Relaxed structures from a DFT study of Ta on Zn's site in ZnSe (F-43m)

They can include metastable forms and reference structures, such as a clean host or a free molecule. Learned potentials proposed many of the starting structures, and made any amorphous part.

A periodic cell (Se27TaZn26, charge +3), relaxed in r2SCAN:
54
Lattice="-8.4998 0 8.4998 0 8.4998 8.4998 -8.4998 8.4998 0" pbc="T T T"
Zn -2.937 2.941 0.122
Zn -5.582 5.588 0.101
Zn -5.661 2.849 2.842
Zn -2.846 5.662 2.847
Zn -2.924 0.12 2.925
Zn -0.118 2.935 2.931
Zn -8.397 5.583 2.923
Zn -5.581 8.409 2.918
Se -4.248 4.242 4.251
Se -7.084 7.088 4.274
Se -9.905 9.906 4.282
Zn -5.572 0.121 5.572
Zn -8.387 2.93 5.574
Zn -0.102 5.585 5.579
Zn -2.926 8.403 5.575
Zn -2.838 2.849 5.661
Zn -11.311 5.698 5.687
Zn -5.653 5.661 5.653
Zn -8.495 8.499 5.703
Zn -5.695 11.318 5.692
Se -7.091 4.276 7.09
Se -9.912 7.086 7.087
Se -4.274 7.089 7.087
Se -12.717 9.906 7.094
Se -7.086 9.912 7.088
Se -9.905 12.723 7.093
Zn -5.569 2.935 8.38
Zn -2.919 5.587 8.396
Zn -8.5 5.709 8.499
Zn -11.296 8.499 8.504
Zn -5.704 8.501 8.496
Zn -8.499 11.3 8.501
Ta -8.488 16.933 8.51
Se -9.908 4.277 9.909
Se -12.726 7.088 9.915
Se -7.086 7.086 9.912
Se -15.62 9.896 9.872
Se -9.912 9.912 9.913
Se -4.28 9.908 9.908
Se -12.749 12.748 9.938
Se -7.09 12.723 9.91
Se -9.938 15.583 9.931
Zn -5.688 5.697 11.31
Zn -8.503 8.5 11.295
Zn -11.307 11.318 11.305
Se -9.913 7.09 12.726
Se -7.094 9.907 12.721
Se -12.75 9.952 12.749
Se -15.559 12.748 12.749
Se -12.747 15.567 12.749
Se -9.94 12.746 12.752
Se -9.862 9.875 15.643
Se -12.75 12.749 15.559
Se -15.564 15.582 15.564

A periodic cell (Se27TaZn26, charge +1, atomic moments summing to 1.4 μB), relaxed in r2SCAN:
54
Lattice="-8.4998 0 8.4998 0 8.4998 8.4998 -8.4998 8.4998 0" pbc="T T T"
Zn -2.872 2.88 0.041
Zn -5.618 5.625 0.04
Zn -5.663 2.841 2.838
Zn -2.837 5.669 2.839
Zn -2.875 0.042 2.874
Zn -0.04 2.881 2.871
Zn -8.461 5.624 2.883
Zn -5.621 8.47 2.878
Se -4.249 4.247 4.251
Se -7.081 7.084 4.259
Se -9.913 9.914 4.258
Zn -5.625 0.043 5.625
Zn -8.46 2.88 5.628
Zn -0.039 5.626 5.619
Zn -2.877 8.47 5.623
Zn -2.837 2.841 5.662
Zn -11.325 5.684 5.674
Zn -5.662 5.669 5.662
Zn -8.501 8.507 5.677
Zn -5.677 11.333 5.677
Se -7.083 4.261 7.084
Se -9.916 7.084 7.085
Se -4.258 7.085 7.082
Se -12.74 9.914 7.085
Se -7.083 9.914 7.085
Se -9.915 12.739 7.085
Zn -5.628 2.881 8.458
Zn -2.881 5.627 8.46
Zn -8.5 5.687 8.499
Zn -11.323 8.507 8.499
Zn -5.678 8.507 8.5
Zn -8.5 11.329 8.5
Ta -8.495 16.969 8.504
Se -9.915 4.261 9.916
Se -12.739 7.083 9.919
Se -7.083 7.084 9.917
Se -9.915 9.914 9.916
Se -4.257 9.914 9.916
Se -12.752 12.745 9.928
Se -7.082 12.739 9.918
Se -15.539 9.961 9.958
Se -9.974 15.52 9.975
Zn -5.675 5.683 11.324
Zn -8.5 8.508 11.322
Zn -11.324 11.332 11.321
Se -9.916 7.085 12.742
Se -7.085 9.914 12.744
Se -15.57 12.745 12.747
Se -12.748 9.937 12.751
Se -9.93 12.743 12.754
Se -12.749 15.574 12.75
Se -9.955 9.957 15.546
Se -15.523 15.52 15.526
Se -12.745 12.744 15.571

A periodic cell (Se27TaZn26, charge -1, atomic moments summing to 1.3 μB), relaxed in r2SCAN:
54
Lattice="-8.4998 0 8.4998 0 8.4998 8.4998 -8.4998 8.4998 0" pbc="T T T"
Zn -2.87 5.676 2.815
Se -4.272 4.234 4.23
Se -7.092 7.095 4.225
Se -9.931 9.911 4.243
Zn -8.459 2.987 5.571
Zn -5.688 5.675 5.633
Zn -2.843 2.848 5.659
Zn -8.495 8.505 5.659
Zn -2.018 7.65 6.48
Se -7.073 4.266 7.085
Se -4.325 6.996 7.119
Se -9.929 7.084 7.073
Se -12.759 9.911 7.071
Se -7.081 9.918 7.071
Se -9.927 12.748 7.073
Zn -11.427 2.986 8.539
Zn -14.213 5.729 8.482
Zn -8.507 5.687 8.494
Zn -11.343 8.505 8.506
Zn -5.667 8.502 8.477
Zn -14.197 11.304 8.508
Zn -8.516 11.332 8.485
Zn -11.415 14.103 8.551
Se -9.916 4.268 9.928
Se -12.776 7.097 9.91
Se -7.086 7.09 9.913
Se -15.622 9.852 9.881
Se -9.929 9.918 9.919
Se -4.259 9.932 9.898
Se -7.104 12.761 9.896
Se -9.977 15.574 9.887
Se -12.782 12.665 9.96
Zn -5.685 5.646 11.314
Zn -8.52 8.502 11.331
Zn -2.847 8.499 11.324
Zn -16.995 11.306 11.305
Zn -5.695 11.337 11.306
Zn -8.519 14.226 11.289
Zn -14.117 8.594 11.386
Zn -11.415 11.242 11.421
Se -9.878 6.996 12.673
Se -7.101 9.931 12.741
Se -15.538 12.666 12.717
Se -9.954 12.81 12.665
Se -12.772 15.581 12.728
Se -12.65 9.769 12.853
Zn -14.079 11.244 14.086
Zn -16.95 14.102 14.084
Zn -5.676 8.499 14.153
Zn -11.349 14.171 14.152
Se -10.19 10.298 15.307
Se -15.614 15.575 15.522
Se -12.835 12.812 15.55
Ta -8.848 8.703 16.655

A periodic cell (Se27TaZn26, charge -1, atomic moments summing to 2.4 μB), relaxed in r2SCAN:
54
Lattice="-8.4998 0 8.4998 0 8.4998 8.4998 -8.4998 8.4998 0" pbc="T T T"
Zn -2.926 2.997 0.074
Se -4.261 4.249 4.24
Se -7.089 7.098 4.215
Se -9.929 9.904 4.226
Zn -8.42 3.004 5.571
Zn -5.663 5.719 5.634
Zn -8.504 8.499 5.645
Zn -8.465 14.079 5.624
Zn -2.852 2.82 5.651
Zn -2.367 8.182 6.132
Se -7.049 4.306 7.081
Se -4.27 7.027 7.136
Se -9.934 7.082 7.068
Se -12.777 9.904 7.072
Se -7.083 9.899 7.073
Se -9.929 12.712 7.072
Zn -5.723 2.808 8.511
Zn -8.51 5.695 8.491
Zn -11.356 8.5 8.496
Zn -5.666 8.506 8.496
Zn -8.508 11.318 8.492
Zn -11.377 14.079 8.536
Zn -5.687 14.165 8.507
Se -15.678 9.864 9.825
Se -9.921 4.305 9.949
Se -12.785 7.098 9.911
Se -7.078 7.085 9.922
Se -9.927 9.899 9.917
Se -4.235 9.913 9.914
Se -7.082 12.717 9.917
Se -9.952 15.487 9.922
Se -12.78 12.661 9.95
Zn -8.492 2.81 11.28
Zn -11.367 5.719 11.338
Zn -8.504 8.506 11.334
Zn -14.174 8.614 11.327
Zn -5.665 11.311 11.333
Zn -14.176 14.134 11.324
Zn -8.491 14.162 11.316
Zn -11.323 16.956 11.316
Zn -11.395 11.245 11.406
Se -9.863 7.026 12.729
Se -15.549 12.662 12.722
Se -9.952 12.783 12.686
Se -12.771 15.576 12.733
Se -12.668 9.771 12.832
Se -7.086 9.914 12.763
Zn -14.093 11.246 14.107
Zn -11.349 14.159 14.152
Zn -14.19 16.958 14.18
Se -10.097 10.378 15.393
Se -12.814 12.783 15.551
Se -15.585 15.492 15.551
Ta -8.842 8.536 16.662

A periodic cell (Se27TaZn26, charge -3), relaxed in r2SCAN:
54
Lattice="-8.4998 0 8.4998 0 8.4998 8.4998 -8.4998 8.4998 0" pbc="T T T"
Zn -2.142 2.112 0.69
Se -4.312 4.295 4.192
Se -7.149 7.141 4.155
Se -9.964 9.948 4.216
Zn -2.888 2.88 5.62
Zn -5.752 5.742 5.574
Zn -8.531 8.528 5.631
Zn -7.742 2.082 6.379
Zn -2.12 7.732 6.378
Se -9.96 7.102 7.044
Se -12.795 9.949 7.042
Se -7.106 9.936 7.048
Se -9.961 12.769 7.048
Se -7.063 4.344 7.059
Se -4.364 7.018 7.089
Zn -5.713 2.893 8.527
Zn -8.546 5.689 8.458
Zn -2.893 5.677 8.543
Zn -11.371 8.53 8.471
Zn -5.703 8.516 8.47
Zn -8.534 11.345 8.471
Se -15.686 9.959 9.83
Se -9.964 15.651 9.842
Se -9.938 4.34 9.943
Se -12.846 7.138 9.853
Se -7.113 7.077 9.889
Se -9.955 9.935 9.898
Se -7.151 12.816 9.853
Se -4.36 9.896 9.961
Se -12.748 12.719 9.958
Zn -11.428 5.74 11.249
Zn -8.481 2.895 11.308
Zn -5.681 5.669 11.319
Zn -8.535 8.511 11.299
Zn -2.892 8.46 11.32
Zn -14.225 8.677 11.277
Zn -5.746 11.408 11.254
Zn -8.663 14.207 11.287
Zn -11.356 11.351 11.476
Se -9.907 7.006 12.638
Se -7.033 9.889 12.633
Se -12.758 9.842 12.744
Se -15.535 12.72 12.76
Se -9.84 12.739 12.753
Se -12.737 15.517 12.765
Zn -8.458 5.67 14.116
Zn -5.684 8.45 14.111
Zn -14.021 11.349 14.153
Zn -11.345 14.019 14.153
Se -10.393 10.365 15.054
Se -15.654 15.639 15.545
Se -12.731 12.728 15.667
Ta -9.05 9.019 16.446
Zn -14.205 14.193 16.844

A periodic cell (Se27TaZn26, charge -2, atomic moments summing to 0.6 μB), relaxed in r2SCAN:
54
Lattice="-8.4998 0 8.4998 0 8.4998 8.4998 -8.4998 8.4998 0" pbc="T T T"
Zn -2.992 2.982 0.09
Se -4.28 4.268 4.216
Se -7.122 7.111 4.197
Se -9.943 9.934 4.243
Zn -5.722 5.7 5.614
Zn -2.869 2.866 5.657
Zn -8.508 8.502 5.65
Zn -7.793 2.03 6.349
Zn -2.052 7.686 6.402
Se -7.064 4.289 7.063
Se -4.327 6.997 7.1
Se -9.951 7.088 7.061
Se -12.779 9.929 7.065
Se -7.092 9.928 7.06
Se -9.932 12.765 7.064
Zn -5.702 2.881 8.538
Zn -8.522 5.667 8.451
Zn -11.354 8.528 8.494
Zn -5.673 8.503 8.457
Zn -8.524 11.337 8.488
Zn -11.382 14.158 8.562
Se -15.677 9.917 9.843
Se -9.95 4.294 9.921
Se -12.813 7.127 9.89
Se -7.091 7.067 9.874
Se -9.935 9.925 9.916
Se -4.294 9.919 9.921
Se -7.13 12.783 9.891
Se -9.912 15.619 9.861
Se -12.728 12.694 9.969
Zn -8.511 2.838 11.299
Zn -11.399 5.718 11.292
Zn -5.665 5.659 11.292
Zn -8.501 8.501 11.292
Zn -2.817 8.491 11.299
Zn -14.205 8.64 11.323
Zn -5.703 11.377 11.284
Zn -8.62 14.168 11.347
Zn -11.342 11.332 11.486
Se -9.87 7.002 12.643
Se -6.994 9.854 12.644
Se -15.548 12.703 12.711
Se -12.704 15.533 12.71
Se -12.721 9.813 12.771
Se -9.819 12.687 12.794
Zn -14.085 11.277 14.087
Zn -16.935 14.141 14.11
Zn -11.281 14.077 14.095
Zn -14.129 16.93 14.116
Se -10.458 10.358 15.239
Se -15.656 15.652 15.533
Se -12.869 12.85 15.565
Ta -9 8.957 16.509
Zn -14.283 14.271 16.96

A periodic cell (Se27TaZn26, atomic moments summing to 1.9 μB), relaxed in r2SCAN:
54
Lattice="-8.4998 0 8.4998 0 8.4998 8.4998 -8.4998 8.4998 0" pbc="T T T"
Zn -2.892 2.891 0.035
Zn -5.649 5.659 0.023
Zn -5.661 2.829 2.837
Zn -2.827 5.651 2.832
Zn -11.327 8.494 2.849
Zn -8.477 5.656 2.857
Zn -5.626 8.476 2.874
Se -4.244 4.236 4.256
Se -7.07 7.071 4.266
Se -9.906 9.911 4.258
Zn -8.461 2.892 5.605
Zn -2.897 8.417 5.599
Zn -11.329 5.675 5.673
Zn -5.667 5.651 5.675
Zn -14.153 8.494 5.672
Zn -8.492 8.5 5.67
Zn -11.326 11.334 5.674
Zn -5.658 11.331 5.673
Se -7.074 4.231 7.099
Se -9.911 7.08 7.09
Se -4.255 7.057 7.096
Se -12.744 9.911 7.092
Se -7.078 9.914 7.088
Se -9.91 12.749 7.088
Zn -8.499 5.668 8.5
Zn -11.332 8.501 8.508
Zn -5.667 8.506 8.499
Zn -14.145 11.333 8.523
Zn -8.494 11.344 8.505
Zn -11.327 14.164 8.516
Se -9.9 4.231 9.925
Se -12.735 7.071 9.929
Se -7.081 7.078 9.917
Se -9.911 9.914 9.919
Se -4.244 9.903 9.926
Se -12.74 12.746 9.93
Se -7.073 12.74 9.928
Se -15.528 9.893 9.972
Se -9.899 15.556 9.951
Zn -5.664 5.675 11.333
Zn -8.499 8.506 11.33
Zn -11.327 11.33 11.341
Zn -16.976 11.334 11.355
Se -9.902 7.057 12.741
Se -9.93 12.762 12.742
Se -12.746 9.924 12.753
Se -7.074 9.903 12.753
Se -15.566 12.747 12.758
Se -12.747 15.581 12.754
Zn -16.983 14.164 14.17
Se -10.121 10.075 15.374
Se -12.759 12.764 15.574
Se -15.552 15.558 15.6
Ta -8.646 8.662 16.857

A periodic cell (Se27TaZn26, charge +2, atomic moments summing to 0.7 μB), relaxed in r2SCAN:
54
Lattice="-8.4998 0 8.4998 0 8.4998 8.4998 -8.4998 8.4998 0" pbc="T T T"
Zn -2.884 2.889 0.077
Zn -5.594 5.604 0.072
Zn -5.67 2.848 2.845
Zn -2.838 5.665 2.848
Zn -2.895 0.08 2.893
Zn -0.079 2.909 2.902
Zn -8.437 5.618 2.889
Zn -5.606 8.442 2.89
Se -4.248 4.245 4.251
Se -7.088 7.089 4.26
Se -9.903 9.909 4.265
Zn -5.606 0.079 5.608
Zn -8.423 2.908 5.599
Zn -0.065 5.616 5.608
Zn -2.894 8.44 5.61
Zn -2.828 2.848 5.655
Zn -11.32 5.691 5.684
Zn -5.663 5.664 5.651
Zn -8.496 8.503 5.692
Zn -5.68 11.323 5.69
Se -7.09 4.269 7.085
Se -9.913 7.087 7.086
Se -4.273 7.085 7.08
Se -12.725 9.917 7.083
Se -7.084 9.913 7.088
Se -9.906 12.736 7.087
Zn -5.617 2.889 8.424
Zn -2.903 5.608 8.427
Zn -8.5 5.698 8.499
Zn -11.312 8.505 8.498
Zn -5.688 8.505 8.5
Zn -8.499 11.316 8.5
Ta -8.491 16.944 8.507
Se -9.909 4.269 9.916
Se -12.726 7.085 9.921
Se -7.085 7.087 9.914
Se -15.578 9.91 9.897
Se -9.913 9.914 9.912
Se -4.274 9.917 9.918
Se -12.759 12.741 9.925
Se -7.091 12.736 9.915
Se -9.98 15.567 9.915
Zn -5.679 5.69 11.314
Zn -8.503 8.504 11.307
Zn -11.32 11.324 11.307
Se -9.91 7.09 12.74
Se -7.095 9.91 12.736
Se -9.939 12.748 12.747
Se -12.747 9.944 12.751
Se -15.559 12.748 12.753
Se -12.749 15.575 12.751
Se -9.914 9.899 15.616
Se -12.736 12.739 15.572
Se -15.521 15.561 15.585

A periodic cell (Se27TaZn26, atomic moments summing to 1.9 μB), relaxed in r2SCAN:
54
Lattice="-8.4998 0 8.4998 0 8.4998 8.4998 -8.4998 8.4998 0" pbc="T T T"
Zn -5.653 2.828 2.84
Zn -2.835 5.674 2.84
Zn -2.912 0.038 2.929
Zn -8.415 5.569 2.949
Se -4.241 4.24 4.261
Se -7.066 7.085 4.279
Se -9.902 9.909 4.259
Zn -5.692 0.013 5.704
Zn -8.488 2.812 5.699
Zn -11.336 5.665 5.687
Zn -5.657 5.661 5.681
Zn -8.503 8.499 5.691
Zn -11.32 11.33 5.673
Zn -5.672 11.343 5.679
Se -7.077 4.245 7.092
Se -9.918 7.074 7.101
Se -4.252 7.084 7.09
Se -12.743 9.914 7.09
Se -7.08 9.911 7.1
Se -9.905 12.74 7.086
Zn -11.315 2.836 8.491
Zn -2.923 5.574 8.451
Zn -14.172 5.693 8.496
Zn -8.497 5.663 8.509
Zn -11.338 8.507 8.511
Zn -5.671 8.499 8.52
Zn -14.186 11.309 8.498
Zn -8.502 11.333 8.519
Ta -8.779 16.708 8.786
Se -9.917 4.247 9.928
Se -12.754 7.085 9.93
Se -7.086 7.075 9.932
Se -15.61 9.89 9.881
Se -9.918 9.913 9.932
Se -4.239 9.909 9.921
Se -12.798 12.698 9.933
Se -7.064 12.737 9.924
Se -10.172 15.267 10.211
Zn -14.175 8.523 11.33
Zn -8.499 8.507 11.349
Zn -16.985 11.334 11.322
Zn -11.337 11.336 11.349
Zn -14.175 14.165 11.348
Se -9.921 7.084 12.761
Se -12.759 9.916 12.767
Se -7.076 9.915 12.757
Se -15.596 12.741 12.765
Se -9.92 12.698 12.812
Se -12.795 15.575 12.81
Zn -8.49 5.691 14.175
Zn -11.323 8.524 14.178
Se -9.874 9.894 15.615
Se -12.756 12.742 15.605
Se -15.613 15.62 15.62

A periodic cell (Se64TaZn63, charge +3), relaxed in r2SCAN:
128
Lattice="-11.333 0 11.333 0 11.333 11.333 -11.333 11.333 0" pbc="T T T"
Zn -5.668 5.671 0.016
Zn -2.957 2.959 0.126
Zn -8.39 8.394 0.112
Zn -2.947 0.119 2.946
Zn -5.695 2.859 2.856
Zn -8.479 5.645 2.855
Zn -2.856 5.699 2.856
Zn -11.222 8.393 2.945
Zn -5.642 8.481 2.855
Zn -8.392 11.226 2.942
Zn -0.123 2.956 2.953
Se -4.25 4.251 4.25
Se -7.082 7.083 4.252
Se -9.918 9.92 4.282
Se -12.747 12.748 4.285
Zn -8.478 2.859 5.639
Zn -2.856 8.481 5.64
Zn -5.667 0.019 5.666
Zn -2.856 2.859 5.694
Zn -11.318 5.67 5.666
Zn -5.667 5.669 5.667
Zn -0.016 5.671 5.667
Zn -14.162 8.509 5.691
Zn -8.479 8.482 5.692
Zn -11.331 11.336 5.721
Zn -5.668 11.321 5.666
Zn -8.505 14.165 5.691
Se -7.083 4.252 7.083
Se -9.923 7.086 7.085
Se -4.252 7.083 7.082
Se -12.752 9.916 7.093
Se -7.085 9.923 7.085
Se -15.582 12.745 7.085
Se -9.913 12.755 7.094
Se -12.744 15.583 7.085
Zn -8.387 0.119 8.386
Zn -11.212 2.955 8.381
Zn -0.113 8.393 8.389
Zn -2.948 11.221 8.386
Zn -5.64 2.859 8.477
Zn -2.855 5.645 8.478
Zn -14.162 5.696 8.504
Zn -8.478 5.698 8.478
Zn -16.976 8.509 8.504
Zn -11.327 8.512 8.506
Zn -5.694 8.481 8.478
Zn -14.159 11.344 8.507
Zn -8.508 11.33 8.507
Zn -11.34 14.164 8.508
Zn -5.693 14.165 8.504
Zn -8.505 16.981 8.505
Se -9.92 4.285 9.92
Se -12.754 7.096 9.914
Se -7.085 7.086 9.923
Se -15.574 9.916 9.914
Se -9.919 9.919 9.919
Se -4.283 9.92 9.918
Se -18.383 12.748 9.92
Se -12.748 12.749 9.919
Se -7.095 12.755 9.913
Se -15.581 15.583 9.922
Se -9.914 15.576 9.914
Se -12.748 18.385 9.919
Zn -8.383 2.955 11.213
Zn -2.945 8.393 11.221
Zn -11.334 5.729 11.332
Zn -5.666 5.67 11.317
Zn -14.161 8.512 11.34
Zn -8.507 8.512 11.327
Zn -16.946 11.336 11.335
Zn -11.334 11.337 11.333
Zn -5.723 11.336 11.331
Zn -14.159 14.163 11.326
Zn -8.509 14.164 11.34
Zn -11.334 16.951 11.334
Ta -11.334 22.657 11.334
Se -12.747 4.286 12.747
Se -15.582 7.086 12.744
Se -18.384 9.92 12.75
Se -12.748 9.919 12.748
Se -21.276 12.737 12.723
Se -9.919 12.749 12.748
Se -4.285 12.748 12.748
Se -7.085 15.583 12.744
Se -9.919 18.385 12.748
Se -12.749 21.259 12.745
Se -9.914 7.096 12.753
Se -7.093 9.916 12.753
Se -15.573 12.755 12.753
Se -18.411 15.59 12.766
Se -12.753 15.576 12.753
Se -15.588 18.413 12.765
Zn -8.505 5.696 14.162
Zn -11.34 8.512 14.16
Zn -5.691 8.509 14.162
Zn -14.16 11.33 14.159
Zn -8.508 11.344 14.159
Zn -16.976 14.166 14.162
Zn -11.327 14.164 14.158
Zn -14.162 16.981 14.161
Se -12.743 7.086 15.582
Se -15.582 9.923 15.581
Se -9.914 9.916 15.574
Se -7.085 12.744 15.582
Se -18.413 12.767 15.587
Se -12.754 12.755 15.572
Se -21.233 15.59 15.589
Se -15.585 15.587 15.585
Se -9.922 15.582 15.581
Se -18.414 18.416 15.585
Se -12.765 18.413 15.589
Se -15.588 21.236 15.589
Zn -11.336 11.337 16.944
Zn -8.505 8.509 16.975
Zn -14.162 14.165 16.975
Zn -17 17.004 17
Se -12.749 9.92 18.384
Se -9.92 12.748 18.383
Se -15.589 12.767 18.411
Se -18.415 15.587 18.415
Se -12.767 15.59 18.411
Se -21.234 18.413 18.411
Se -15.585 18.416 18.414
Se -18.411 21.235 18.411
Se -15.59 15.59 21.233
Se -18.412 18.413 21.235
Se -12.721 12.73 21.283
Se -21.252 21.259 21.253

A periodic cell (Se64TaZn63, charge +1, atomic moments summing to 1.4 μB), relaxed in r2SCAN:
128
Lattice="-11.333 0 11.333 0 11.333 11.333 -11.333 11.333 0" pbc="T T T"
Zn -2.88 2.881 0.036
Zn -5.664 5.666 0.008
Zn -8.45 8.45 0.035
Zn -5.677 2.844 2.843
Zn -8.49 5.656 2.843
Zn -2.842 5.68 2.842
Zn -5.655 8.492 2.843
Zn -2.882 0.035 2.882
Zn -0.035 2.881 2.88
Zn -11.298 8.45 2.883
Zn -8.451 11.299 2.882
Se -4.25 4.25 4.25
Se -7.082 7.082 4.251
Se -9.916 9.915 4.262
Se -12.749 12.748 4.261
Zn -5.666 0.008 5.666
Zn -8.49 2.844 5.656
Zn -2.843 2.844 5.677
Zn -11.325 5.666 5.668
Zn -5.666 5.668 5.666
Zn -0.007 5.666 5.665
Zn -14.164 8.504 5.679
Zn -8.49 8.492 5.678
Zn -2.842 8.492 5.655
Zn -11.333 11.335 5.688
Zn -5.666 11.327 5.667
Zn -8.502 14.166 5.678
Se -7.082 4.25 7.083
Se -9.919 7.084 7.085
Se -4.25 7.082 7.083
Se -12.75 9.916 7.087
Se -7.084 9.919 7.085
Se -15.582 12.747 7.083
Se -9.916 12.749 7.087
Se -12.747 15.58 7.084
Zn -8.451 0.035 8.451
Zn -5.656 2.844 8.49
Zn -11.297 2.881 8.453
Zn -14.164 5.68 8.502
Zn -8.491 5.68 8.49
Zn -2.843 5.657 8.49
Zn -16.988 8.504 8.503
Zn -11.33 8.506 8.503
Zn -5.678 8.492 8.49
Zn -0.035 8.45 8.45
Zn -14.163 11.339 8.503
Zn -8.504 11.333 8.503
Zn -2.881 11.299 8.452
Zn -11.336 14.165 8.503
Zn -5.678 14.166 8.502
Zn -8.502 16.989 8.502
Se -9.916 4.262 9.917
Se -12.75 7.088 9.916
Se -7.084 7.084 9.919
Se -15.579 9.916 9.916
Se -9.917 9.917 9.917
Se -4.262 9.915 9.917
Se -18.404 12.748 9.916
Se -12.749 12.748 9.917
Se -7.087 12.75 9.916
Se -15.582 15.581 9.919
Se -9.916 15.578 9.916
Se -12.75 18.402 9.916
Zn -8.453 2.882 11.297
Zn -11.333 5.691 11.333
Zn -5.668 5.666 11.325
Zn -14.163 8.506 11.336
Zn -8.503 8.506 11.33
Zn -2.883 8.451 11.298
Zn -16.978 11.335 11.333
Zn -11.333 11.335 11.333
Zn -5.688 11.335 11.333
Zn -14.163 14.165 11.33
Zn -8.503 14.165 11.336
Zn -11.333 16.98 11.333
Ta -11.331 22.654 11.334
Se -12.749 4.261 12.75
Se -15.581 7.084 12.747
Se -12.749 9.917 12.749
Se -9.917 12.748 12.749
Se -7.083 15.58 12.748
Se -9.916 7.088 12.75
Se -18.403 9.915 12.751
Se -7.087 9.916 12.75
Se -15.578 12.75 12.75
Se -4.261 12.748 12.75
Se -21.209 12.787 12.789
Se -18.411 15.587 12.759
Se -12.75 15.578 12.75
Se -15.59 18.407 12.758
Se -9.915 18.402 12.751
Se -12.792 21.203 12.793
Zn -8.502 5.68 14.163
Zn -11.336 8.506 14.163
Zn -5.679 8.504 14.163
Zn -14.162 11.333 14.162
Zn -8.503 11.339 14.163
Zn -16.988 14.166 14.164
Zn -11.33 14.165 14.163
Zn -14.164 16.989 14.164
Se -12.746 7.084 15.582
Se -15.581 9.919 15.582
Se -9.916 9.916 15.579
Se -12.75 12.75 15.579
Se -7.083 12.747 15.583
Se -18.41 12.758 15.589
Se -21.24 15.586 15.588
Se -15.584 15.583 15.584
Se -9.918 15.58 15.583
Se -18.416 18.415 15.583
Se -12.758 18.407 15.591
Se -15.589 21.24 15.59
Zn -8.503 8.504 16.987
Zn -11.333 11.335 16.978
Zn -14.164 14.166 16.988
Zn -17 17.002 16.999
Se -12.749 9.915 18.405
Se -9.916 12.748 18.405
Se -15.588 12.759 18.411
Se -18.415 15.583 18.415
Se -12.759 15.586 18.412
Se -21.241 18.407 18.409
Se -15.583 18.415 18.416
Se -18.409 21.24 18.41
Se -12.787 12.786 21.212
Se -15.587 15.586 21.241
Se -18.408 18.407 21.242
Se -21.206 21.203 21.207

A periodic cell (Se64TaZn63, atomic moments summing to 1.9 μB), relaxed in r2SCAN:
128
Lattice="-11.333 0 11.333 0 11.333 11.333 -11.333 11.333 0" pbc="T T T"
Zn -2.909 2.905 0.05
Zn -5.684 5.685 0.006
Zn -8.477 8.482 0.016
Zn -5.669 2.83 2.838
Zn -8.497 5.662 2.836
Zn -2.829 5.662 2.837
Zn -5.657 8.493 2.837
Zn -14.154 11.317 2.843
Zn -11.31 14.151 2.843
Zn -11.318 8.481 2.858
Zn -8.468 11.32 2.867
Se -4.248 4.243 4.251
Se -7.081 7.078 4.253
Se -9.906 9.908 4.266
Se -12.745 12.745 4.254
Zn -11.327 5.685 5.649
Zn -5.665 0.002 5.668
Zn -8.494 2.831 5.662
Zn -5.667 5.663 5.666
Zn -14.166 8.501 5.671
Zn -8.495 8.492 5.677
Zn -2.832 8.485 5.659
Zn -11.329 11.331 5.67
Zn -5.682 11.323 5.651
Zn -14.163 14.165 5.668
Zn -8.496 14.166 5.672
Zn -11.33 16.997 5.669
Se -7.082 4.244 7.084
Se -9.914 7.075 7.09
Se -4.249 7.075 7.084
Se -12.748 9.915 7.086
Se -7.079 9.909 7.089
Se -15.581 12.748 7.085
Se -9.914 12.748 7.086
Se -12.748 15.581 7.085
Zn -11.282 2.906 8.422
Zn -2.915 11.264 8.416
Zn -14.167 5.678 8.499
Zn -8.495 5.663 8.504
Zn -16.996 8.501 8.501
Zn -11.331 8.5 8.499
Zn -5.672 8.486 8.502
Zn -19.825 11.317 8.512
Zn -14.165 11.334 8.502
Zn -8.499 11.332 8.499
Zn -16.998 14.165 8.503
Zn -11.331 14.167 8.502
Zn -5.672 14.167 8.498
Zn -14.162 17.001 8.504
Zn -8.497 16.998 8.502
Se -9.905 4.242 9.93
Se -12.748 7.082 9.918
Se -7.084 7.074 9.922
Se -15.581 9.915 9.918
Se -9.915 9.915 9.917
Se -4.255 9.896 9.928
Se -18.412 12.745 9.921
Se -12.748 12.748 9.918
Se -7.084 12.749 9.917
Se -15.581 15.581 9.918
Se -9.915 15.582 9.918
Se -12.745 18.415 9.921
Zn -11.334 5.668 11.332
Zn -14.167 8.5 11.335
Zn -8.501 8.499 11.333
Zn -16.997 11.331 11.338
Zn -11.333 11.334 11.333
Zn -5.673 11.335 11.331
Zn -14.164 14.167 11.335
Zn -8.5 14.17 11.335
Zn -16.997 16.997 11.336
Zn -11.329 17.001 11.337
Zn -19.824 14.151 11.356
Zn -14.153 19.828 11.354
Se -9.916 7.078 12.749
Se -7.083 9.914 12.749
Se -12.735 4.242 12.761
Se -15.577 7.075 12.752
Se -18.402 9.908 12.76
Se -12.749 9.915 12.75
Se -21.231 12.704 12.769
Se -15.581 12.748 12.751
Se -9.916 12.749 12.75
Se -4.251 12.735 12.762
Se -18.413 15.581 12.755
Se -12.748 15.582 12.751
Se -7.08 15.579 12.752
Se -15.583 18.412 12.755
Se -9.911 18.407 12.757
Se -12.709 21.241 12.763
Zn -11.333 8.499 14.164
Zn -5.667 8.501 14.167
Zn -14.168 11.332 14.167
Zn -8.5 11.334 14.165
Zn -16.994 14.167 14.17
Zn -11.332 14.17 14.166
Zn -19.831 17.001 14.168
Zn -14.164 16.998 14.169
Se -12.743 7.074 15.581
Se -15.578 9.909 15.586
Se -9.916 9.913 15.582
Se -12.75 12.749 15.582
Se -7.082 12.743 15.583
Se -18.405 12.761 15.594
Se -21.244 15.581 15.586
Se -15.583 15.584 15.583
Se -9.914 15.579 15.586
Se -18.415 18.416 15.584
Se -12.761 18.413 15.589
Se -15.584 21.248 15.586
Zn -8.498 8.501 16.999
Zn -11.334 11.335 16.991
Zn -14.168 14.167 16.993
Zn -16.999 17.001 17
Se -12.737 9.896 18.409
Se -9.904 12.735 18.413
Se -15.619 12.751 18.38
Se -18.416 15.584 18.417
Se -12.754 15.616 18.383
Se -21.244 18.412 18.416
Se -15.584 18.418 18.416
Se -18.413 21.248 18.415
Zn -22.646 19.827 19.845
Se -12.974 12.954 21.023
Se -15.616 15.615 21.246
Se -18.411 18.414 21.24
Se -21.239 21.242 21.29
Ta -11.524 11.526 22.477
